Computed properties of Ti8Al2C3N3 (P-3m1)

This crystal was built from Hf8Al2C3N3 (P-3m1; itself made from Ti4AlN3 by substitution) by replacing Hf by Ti.

Structure relaxed by PBE in the program GPAW. Relaxed separately: the machine-learned potential MACE-MPA-0.

Computing times, on virtual CPUs of a shared server
Method | k-points | One run
PBE (GPAW) | 12×12×2 | 4.2 min on 8 CPUs
MACE-MPA-0 | n/a | under 1 s on 1 CPU
One run is the wall time to compute the 16-atom cell from scratch, at fixed geometry with those k-points, plus any analysis of its bands, orbitals and charges, which differs between methods.

The density of states is a broadened average over interpolated bands, and can be 20% or more from the value at the Fermi level itself. The formation energy's elemental references include diamond-cubic C. A review of the runs doubts the density of states, as the average over energy may be far from the value at the Fermi level itself, and can even change the other way.

The crystal is trigonal (P-3m1). Its primitive cell in POSCAR format:
Ti8Al2C3N3
1.0
3.0431 0 0
-1.5216 2.6354 0
0 0 23.465
C N Al Ti
3 3 2 8
Direct
0.6667 0.3333 0.1067
0 0 0.5
0.3333 0.6667 0.8933
0.3333 0.6667 0.607
0.6667 0.3333 0.393
0 0 0
0.6667 0.3333 0.7491
0.3333 0.6667 0.2509
0.3333 0.6667 0.448
0.6667 0.3333 0.552
0 0 0.6539
0 0 0.1541
0 0 0.8459
0.6667 0.3333 0.9481
0 0 0.3461
0.3333 0.6667 0.0519

Formation energy (eV/atom): PBE gives −1.139, MACE-MPA-0 gives −1.173
Volume per atom (Å³): PBE gives 11.76, MACE-MPA-0 gives 11.72
Bulk modulus (GPa): MACE-MPA-0 gives 189
Density of states within 0.4 eV of E_F (states/eV per atom): PBE gives 0.45

It has no band gap in PBE, and the states at the Fermi level are mainly Ti d.

At 0 K, MACE-MPA-0 finds no imaginary vibration in a supercell of 64 atoms.